Relaxed structures: MgZn4S4Te

In MgZn4S4Te, every Mg atom was replaced by Be, Cd or Pb. Each began in the structure of MgZn4S4Te, and the atoms and the lattice relaxed within its symmetry.

MgZn4S4Te (R3m), relaxed in LDA (CP2K):
{"group": "R3m", "cell": {"a": 3.903, "c": 47.888}, "sites": [["Mg", "3a", 0, 0, 0.003], ["S", "3a", 0, 0, 0.0542], ["S", "3a", 0, 0, 0.3187], ["S", "3a", 0, 0, 0.5125], ["S", "3a", 0, 0, 0.7832], ["Te", "3a", 0, 0, 0.9145], ["Zn", "3a", 0, 0, 0.2711], ["Zn", "3a", 0, 0, 0.4642], ["Zn", "3a", 0, 0, 0.7351], ["Zn", "3a", 0, 0, 0.8602]]}

BeZn4S4Te (R3m), relaxed in PBEsol (our DFT code):
{"group": "R3m", "cell": {"a": 3.818, "c": 47.058}, "sites": [["Be", "3a", 0, 0, 0.9963], ["S", "3a", 0, 0, 0.2202], ["S", "3a", 0, 0, 0.4879], ["S", "3a", 0, 0, 0.6752], ["S", "3a", 0, 0, 0.9522], ["Te", "3a", 0, 0, 0.083], ["Zn", "3a", 0, 0, 0.1383], ["Zn", "3a", 0, 0, 0.2693], ["Zn", "3a", 0, 0, 0.5372], ["Zn", "3a", 0, 0, 0.7238]]}

CdZn4S4Te (R3m), relaxed in r2SCAN (our DFT code):
{"group": "R3m", "cell": {"a": 3.979, "c": 49.071}, "sites": [["Cd", "3a", 0, 0, 0.9965], ["S", "3a", 0, 0, 0.2162], ["S", "3a", 0, 0, 0.4874], ["S", "3a", 0, 0, 0.6833], ["S", "3a", 0, 0, 0.9447], ["Te", "3a", 0, 0, 0.0862], ["Zn", "3a", 0, 0, 0.1398], ["Zn", "3a", 0, 0, 0.2638], ["Zn", "3a", 0, 0, 0.5351], ["Zn", "3a", 0, 0, 0.7303]]}

CdZn4S4Te (R3m), relaxed in PBEsol (our DFT code):
{"group": "R3m", "cell": {"a": 3.948, "c": 48.735}, "sites": [["Cd", "3a", 0, 0, 0.0036], ["S", "3a", 0, 0, 0.0552], ["S", "3a", 0, 0, 0.3168], ["S", "3a", 0, 0, 0.5126], ["S", "3a", 0, 0, 0.7838], ["Te", "3a", 0, 0, 0.9137], ["Zn", "3a", 0, 0, 0.2698], ["Zn", "3a", 0, 0, 0.4648], ["Zn", "3a", 0, 0, 0.7361], ["Zn", "3a", 0, 0, 0.8601]]}

CdZn4S4Te (R3m), relaxed in HSE06 (our DFT code):
{"group": "R3m", "cell": {"a": 4.001, "c": 49.277}, "sites": [["Cd", "3a", 0, 0, 0.0034], ["S", "3a", 0, 0, 0.055], ["S", "3a", 0, 0, 0.317], ["S", "3a", 0, 0, 0.5126], ["S", "3a", 0, 0, 0.7838], ["Te", "3a", 0, 0, 0.914], ["Zn", "3a", 0, 0, 0.2698], ["Zn", "3a", 0, 0, 0.4649], ["Zn", "3a", 0, 0, 0.736], ["Zn", "3a", 0, 0, 0.8602]]}

PbZn4S4Te (R3m), unstable to distortion according to a learned potential, relaxed in PBEsol (our DFT code):
{"group": "R3m", "cell": {"a": 3.945, "c": 51.854}, "sites": [["Pb", "3a", 0, 0, 0.004], ["S", "3a", 0, 0, 0.0627], ["S", "3a", 0, 0, 0.3083], ["S", "3a", 0, 0, 0.5127], ["S", "3a", 0, 0, 0.7878], ["Te", "3a", 0, 0, 0.9096], ["Zn", "3a", 0, 0, 0.2639], ["Zn", "3a", 0, 0, 0.467], ["Zn", "3a", 0, 0, 0.7423], ["Zn", "3a", 0, 0, 0.8583]]}

PbZn4S4Te (R3m), unstable to distortion according to a learned potential, relaxed in HSE06 (our DFT code):
{"group": "R3m", "cell": {"a": 4.002, "c": 52.422}, "sites": [["Pb", "3a", 0, 0, 0.0035], ["S", "3a", 0, 0, 0.0625], ["S", "3a", 0, 0, 0.3087], ["S", "3a", 0, 0, 0.5128], ["S", "3a", 0, 0, 0.7879], ["Te", "3a", 0, 0, 0.9099], ["Zn", "3a", 0, 0, 0.2637], ["Zn", "3a", 0, 0, 0.467], ["Zn", "3a", 0, 0, 0.7423], ["Zn", "3a", 0, 0, 0.8584]]}

PbZn4S4Te (R3m), unstable to distortion according to a learned potential, relaxed in LDA (CP2K):
{"group": "R3m", "cell": {"a": 3.888, "c": 51.687}, "sites": [["Pb", "3a", 0, 0, 0.0044], ["S", "3a", 0, 0, 0.0628], ["S", "3a", 0, 0, 0.3085], ["S", "3a", 0, 0, 0.5124], ["S", "3a", 0, 0, 0.7876], ["Te", "3a", 0, 0, 0.9093], ["Zn", "3a", 0, 0, 0.2646], ["Zn", "3a", 0, 0, 0.4667], ["Zn", "3a", 0, 0, 0.7423], ["Zn", "3a", 0, 0, 0.8581]]}

CdZn4S4Te (R3m), held on the lattice of MgZn4S4Te, relaxed in r2SCAN (our DFT code):
{"group": "R3m", "cell": {"a": 3.957, "c": 48.453}, "sites": [["Cd", "3a", 0, 0, 0.9964], ["S", "3a", 0, 0, 0.2161], ["S", "3a", 0, 0, 0.4874], ["S", "3a", 0, 0, 0.6832], ["S", "3a", 0, 0, 0.9445], ["Te", "3a", 0, 0, 0.0862], ["Zn", "3a", 0, 0, 0.14], ["Zn", "3a", 0, 0, 0.2639], ["Zn", "3a", 0, 0, 0.5353], ["Zn", "3a", 0, 0, 0.7304]]}

CdZn4S4Te (R3m), held on the lattice of MgZn4S4Te, relaxed in PBEsol (our DFT code):
{"group": "R3m", "cell": {"a": 3.932, "c": 48.213}, "sites": [["Cd", "3a", 0, 0, 0.9963], ["S", "3a", 0, 0, 0.2161], ["S", "3a", 0, 0, 0.4873], ["S", "3a", 0, 0, 0.683], ["S", "3a", 0, 0, 0.9446], ["Te", "3a", 0, 0, 0.0863], ["Zn", "3a", 0, 0, 0.1401], ["Zn", "3a", 0, 0, 0.264], ["Zn", "3a", 0, 0, 0.5354], ["Zn", "3a", 0, 0, 0.7302]]}

CdZn4S4Te (R3m), held on the lattice of MgZn4S4Te, relaxed in HSE06 (our DFT code):
{"group": "R3m", "cell": {"a": 3.976, "c": 48.678}, "sites": [["Cd", "3a", 0, 0, 0.0034], ["S", "3a", 0, 0, 0.0552], ["S", "3a", 0, 0, 0.3171], ["S", "3a", 0, 0, 0.5127], ["S", "3a", 0, 0, 0.7839], ["Te", "3a", 0, 0, 0.9139], ["Zn", "3a", 0, 0, 0.2698], ["Zn", "3a", 0, 0, 0.4647], ["Zn", "3a", 0, 0, 0.736], ["Zn", "3a", 0, 0, 0.86]]}
